Pb3Si5C4Ge4 (Pm)

This crystal was built from Sn3Si5C4Ge4 (Pm; itself made from SiC by substitution) by replacing Sn by Pb.

How was it computed?
VASP relaxed the cell in PBEsol, with PBE PAW potentials (C, Si, Ge_d, Pb_d), a 520 eV cutoff, Gaussian smearing of 0.1 eV. A copy was also relaxed with the machine-learned potential PET-OMat-S.

Computing times, on virtual CPUs of a shared server
Method | k-points | One run
PBEsol (VASP) | 6×10×2 | 3 min on 6 CPUs
TPSS (VASP) | 6×10×2 | 6.4 min on 12 CPUs
PET-OMat-S | n/a | under 1 s on 1 CPU
One run is the wall time to compute the 16-atom cell from scratch, at fixed geometry with those k-points, plus any analysis of its bands, orbitals and charges, which differs between methods.

An atom moved by 0.8 Å as the cell relaxed, so its bonds may not be those that it was built with. A machine-learned potential finds that this structure, once disturbed, distorts and gains at least 25 meV per atom. The density of states is a broadened average over interpolated bands, and can be 20% or more from the value at the Fermi level itself. The formation energy's elemental references include diamond-cubic C.

What does the calculation predict?
Property | Method and value
Formation energy (eV/atom) | PBEsol gives 0.451, PET-OMat-S gives 0.470
Volume per atom (Å³) | PBEsol gives 17.42, PET-OMat-S gives 18.12
Bulk modulus (GPa) | PET-OMat-S gives 68
Density of states within 0.4 eV of E_F (states/eV per atom) | PBEsol gives 0.32

It has no band gap in PBEsol.

What is known of its stability?
At 0 K, PET-OMat-S finds it unstable, with imaginary vibration in a supercell of 32 atoms (down to 133i cm⁻¹). In PBEsol it is unstable against its elements.

Where are the atoms?
Monoclinic, Pm (No. 6), with a = 5.599 Å, b = 3.167 Å, c = 15.726 Å, β = 91.0°
C 1b (0.314, 1/2, 0.7721), 1a (0.278, 0, 0.2326), 1a (0.762, 0, 0.7436), 1b (0.774, 1/2, 0.2425)
Si 1b (0.216, 1/2, 0.8799), 1a (0.944, 0, 0.2089), 1b (0.743, 1/2, 0.3645), 1b (0.606, 1/2, 0.7224), 1b (0.440, 1/2, 0.2031)
Ge 1a (0.843, 0, 0.4965), 1a (0.004, 0, 0.0585), 1b (0.502, 1/2, 0.5664), 1b (0.369, 1/2, 0.0381)
Pb 1a (0.301, 0, 0.3937), 1a (0.128, 0, 0.6849), 1a (0.777, 0, 0.8964)